Orthorhombic Sc4Zr2Ni2In from first principles

The starting structure is that of Sc6Co2In (Immm), with Co replaced by Ni, and the Sc on one of its sites replaced by Zr.

VASP relaxed the atoms and the lattice in PBE, with PBE PAW potentials (Sc_sv, Ni_pv, Zr_sv, In_d), a 520 eV cutoff, Gaussian smearing of 0.1 eV and 4×4×4 k-points along the computed cell's own vectors. The spins are collinear and spin–orbit coupling is left out, so no moment has an orbital part. An atom's moment is the part within a sphere round it, so the atoms' moments needn't add up to the cell's.

Computing times, on virtual CPUs of a shared server
Method | k-points | Work | Runs | Total CPU time
PBE (VASP) | 4×4×4 | 1 cell of 18 atoms, relaxed | 6 | 11 h
A total includes any relaxation, mostly from another method's geometry, and further runs for band edges, spin states, other properties or references, whose cells and meshes can differ.

The PBE formation energy is against the pure elements, each relaxed by the same method, and has no fitted corrections. In a test on known compounds, such values lay typically 0.05 eV per atom from measured enthalpies, and over 0.18 in one case of ten. It doesn't show whether the crystal is stable against other compounds.

The crystal is orthorhombic (Immm). Its 18-atom cell in JSON:
{"lattice_angstrom": [[-4.4093, 4.4638, 4.6762], [4.4093, -4.4638, 4.6762], [4.4093, 4.4638, -4.6762]], "species": ["Sc", "Sc", "Sc", "Sc", "Sc", "Sc", "Sc", "Sc", "Ni", "Ni", "Ni", "Ni", "Zr", "Zr", "Zr", "Zr", "In", "In"], "fractional": [[0.7332, 0.9505, 0.2173], [0.2668, 0.0495, 0.7827], [0.7332, 0.5159, 0.7827], [0.2668, 0.4841, 0.2173], [0.528, 0.8191, 0.7089], [0.472, 0.1809, 0.2911], [0.1102, 0.8191, 0.2911], [0.8898, 0.1809, 0.7089], [0.5, 0.8591, 0.3591], [0.5, 0.1409, 0.6409], [0.1334, 0.6334, 0.5], [0.8666, 0.3666, 0.5], [0.2076, 0.6807, 0.8884], [0.7924, 0.3193, 0.1116], [0.7924, 0.6807, 0.4731], [0.2076, 0.3193, 0.5269], [0.0, 0.0, 0.0], [0.5, 0.5, 0.0]]}

Spin moments in μB, in the same order of atoms:
PBE: 0.00 0.00 0.00 0.00 0.00 0.00 0.00 0.00 0.00 0.00 0.00 0.00 0.00 0.00 0.00 0.00 0.00 0.00

Net spin moment of the 18-atom cell: PBE gives 0.00 μB
Formation energy: PBE gives −0.331 eV/atom
Volume: PBE gives 20.45 Å³ per atom

In PBE the state given has no atom with a moment of 0.1 μB or more, and no gap or one of under 0.1 eV. Its spins started with sizes of 1.5 μB on Ni. The crystal was first relaxed from a start with parallel spins, and two other patterns of signs were then tried at that geometry. Both ended with much the same moments as the first. An order that wasn't tried may lie lower. The relaxation kept the symmetry of the atoms and their starting spins. Any distortions of under 0.02 Å were then averaged out.